Relaxed structures: Ni9CuSi2

One point defect at a time was put into Ni9CuSi2: Ni vacancy (site 2 of 4); Ni vacancy (site 4 of 4); Cu vacancy. The perfect cell has 48 atoms. Its lattice was held, and the atoms relaxed.

Ni9CuSi2 (P4/mmm), spin-polarized, relaxed in PBEsol:
{"group": "P4/mmm", "cell": {"a": 3.473, "c": 10.392}, "sites": [["Cu", "1c", 0.5, 0.5, 0], ["Ni", "1a", 0, 0, 0], ["Ni", "2e", 0, 0.5, 0.5], ["Ni", "2g", 0, 0, 0.3358], ["Ni", "4i", 0, 0.5, 0.1703], ["Si", "2h", 0.5, 0.5, 0.3307]]}

Ni9CuSi2 (P4/mmm), spin-polarized, relaxed in r2SCAN (doubtful):
{"group": "P4/mmm", "cell": {"a": 3.482, "c": 10.409}, "sites": [["Cu", "1c", 0.5, 0.5, 0], ["Ni", "1a", 0, 0, 0], ["Ni", "2e", 0, 0.5, 0.5], ["Ni", "2g", 0, 0, 0.3361], ["Ni", "4i", 0, 0.5, 0.1705], ["Si", "2h", 0.5, 0.5, 0.3305]]}

A neutral Ni vacancy (site 2 of 4) in Ni9CuSi2 (P4/mmm), 48-atom cell, spin-polarized, relaxed in PBEsol:
{"group": "Immm", "cell": {"a": 6.947, "b": 6.947, "c": 20.783}, "sites": [["Cu", "8l", 0, 0.2492, 0.2499], ["Ni", "2a", 0, 0, 0], ["Ni", "2c", 0, 0, 0.5], ["Ni", "2d", 0, 0.5, 0], ["Ni", "4i", 0, 0, 0.1633], ["Ni", "4i", 0, 0, 0.3357], ["Ni", "4j", 0, 0.5, 0.165], ["Ni", "4j", 0, 0.5, 0.3349], ["Ni", "8m", 0.2382, 0.5, 0.4201], ["Ni", "8m", 0.2477, 0.5, 0.0819], ["Ni", "8m", 0.2497, 0, 0.2501], ["Ni", "8n", 0.2438, 0.2518, 0.5], ["Ni", "16o", 0.2494, 0.2489, 0.1643], ["Si", "8l", 0, 0.248, 0.0836], ["Si", "8l", 0, 0.2483, 0.4155]]}

A neutral Ni vacancy (site 2 of 4) in Ni9CuSi2 (P4/mmm), 48-atom cell, spin-polarized, relaxed in r2SCAN (doubtful):
{"group": "Immm", "cell": {"a": 6.964, "b": 6.964, "c": 20.818}, "sites": [["Cu", "8l", 0, 0.2506, 0.2499], ["Ni", "2b", 0, 0.5, 0.5], ["Ni", "2c", 0, 0, 0.5], ["Ni", "2d", 0, 0.5, 0], ["Ni", "4i", 0, 0, 0.1646], ["Ni", "4i", 0, 0, 0.3351], ["Ni", "4j", 0, 0.5, 0.1642], ["Ni", "4j", 0, 0.5, 0.3364], ["Ni", "8m", 0.2396, 0, 0.08], ["Ni", "8m", 0.2476, 0, 0.4182], ["Ni", "8m", 0.2497, 0.5, 0.2499], ["Ni", "8n", 0.2433, 0.248, 0], ["Ni", "16o", 0.2491, 0.251, 0.3357], ["Si", "8l", 0, 0.2518, 0.4164], ["Si", "8l", 0, 0.2519, 0.0847]]}

A neutral Ni vacancy (site 4 of 4) in Ni9CuSi2 (P4/mmm), 48-atom cell, spin-polarized, relaxed in PBEsol:
{"group": "Imm2", "cell": {"a": 6.947, "b": 6.947, "c": 20.783}, "sites": [["Cu", "4d", 0, 0.2441, 0.2515], ["Cu", "4d", 0, 0.2499, 0.7507], ["Ni", "2a", 0, 0, 0.0009], ["Ni", "2a", 0, 0, 0.1652], ["Ni", "2a", 0, 0, 0.5029], ["Ni", "2a", 0, 0, 0.6643], ["Ni", "2a", 0, 0, 0.8347], ["Ni", "2b", 0, 0.5, 0.1661], ["Ni", "2b", 0, 0.5, 0.3347], ["Ni", "2b", 0, 0.5, 0.4989], ["Ni", "2b", 0, 0.5, 0.6658], ["Ni", "2b", 0, 0.5, 0.8377], ["Ni", "2b", 0, 0.5, 0.9955], ["Ni", "4c", 0.2303, 0, 0.4159], ["Ni", "4c", 0.2435, 0.5, 0.0819], ["Ni", "4c", 0.2472, 0.5, 0.5822], ["Ni", "4c", 0.2473, 0, 0.9173], ["Ni", "4c", 0.2485, 0.5, 0.2501], ["Ni", "4c", 0.2496, 0.5, 0.7511], ["Ni", "8e", 0.2466, 0.2475, 0.335], ["Ni", "8e", 0.2493, 0.2506, 0.9992], ["Ni", "8e", 0.2495, 0.2499, 0.1653], ["Si", "4d", 0, 0.2491, 0.5847], ["Si", "4d", 0, 0.2502, 0.0847], ["Si", "4d", 0, 0.2506, 0.9148], ["Si", "4d", 0, 0.2532, 0.415]]}

A neutral Ni vacancy (site 4 of 4) in Ni9CuSi2 (P4/mmm), 48-atom cell, spin-polarized, relaxed in r2SCAN (doubtful):
{"group": "Imm2", "cell": {"a": 6.964, "b": 6.964, "c": 20.818}, "sites": [["Cu", "4d", 0, 0.2438, 0.2517], ["Cu", "4d", 0, 0.2495, 0.7506], ["Ni", "2a", 0, 0, 0.0009], ["Ni", "2a", 0, 0, 0.165], ["Ni", "2a", 0, 0, 0.5016], ["Ni", "2a", 0, 0, 0.6647], ["Ni", "2a", 0, 0, 0.8346], ["Ni", "2b", 0, 0.5, 0.1656], ["Ni", "2b", 0, 0.5, 0.335], ["Ni", "2b", 0, 0.5, 0.4988], ["Ni", "2b", 0, 0.5, 0.6658], ["Ni", "2b", 0, 0.5, 0.837], ["Ni", "2b", 0, 0.5, 0.9974], ["Ni", "4c", 0.2341, 0, 0.4162], ["Ni", "4c", 0.2465, 0.5, 0.0819], ["Ni", "4c", 0.2466, 0, 0.9176], ["Ni", "4c", 0.2469, 0.5, 0.582], ["Ni", "4c", 0.2479, 0.5, 0.25], ["Ni", "4c", 0.249, 0.5, 0.7507], ["Ni", "8e", 0.2474, 0.2479, 0.3351], ["Ni", "8e", 0.2491, 0.2506, 0.9994], ["Ni", "8e", 0.2495, 0.2501, 0.1651], ["Si", "4d", 0, 0.2487, 0.5845], ["Si", "4d", 0, 0.2501, 0.0848], ["Si", "4d", 0, 0.2524, 0.915], ["Si", "4d", 0, 0.2525, 0.4149]]}

A neutral Cu vacancy in Ni9CuSi2 (P4/mmm), 48-atom cell, spin-polarized, relaxed in PBEsol:
{"group": "I4/mmm", "cell": {"a": 6.947, "c": 20.783}, "sites": [["Cu", "2b", 0, 0, 0.5], ["Cu", "4c", 0, 0.5, 0], ["Ni", "8h", 0.2465, 0.2465, 0], ["Ni", "16m", 0.2492, 0.2492, 0.1673], ["Ni", "16n", 0, 0.2468, 0.0835], ["Ni", "16n", 0, 0.2501, 0.2502], ["Ni", "16n", 0, 0.2517, 0.4153], ["Si", "4e", 0, 0, 0.1648], ["Si", "4e", 0, 0, 0.3353], ["Si", "8g", 0, 0.5, 0.1649]]}

A neutral Cu vacancy in Ni9CuSi2 (P4/mmm), 48-atom cell, spin-polarized, relaxed in r2SCAN (doubtful):
{"group": "I4/mmm", "cell": {"a": 6.964, "c": 20.818}, "sites": [["Cu", "2a", 0, 0, 0], ["Cu", "4c", 0, 0.5, 0], ["Ni", "8h", 0.2464, 0.2464, 0.5], ["Ni", "16m", 0.2492, 0.2492, 0.3324], ["Ni", "16n", 0, 0.2466, 0.4164], ["Ni", "16n", 0, 0.2501, 0.2499], ["Ni", "16n", 0, 0.2516, 0.0849], ["Si", "4e", 0, 0, 0.1645], ["Si", "4e", 0, 0, 0.3354], ["Si", "8g", 0, 0.5, 0.1647]]}
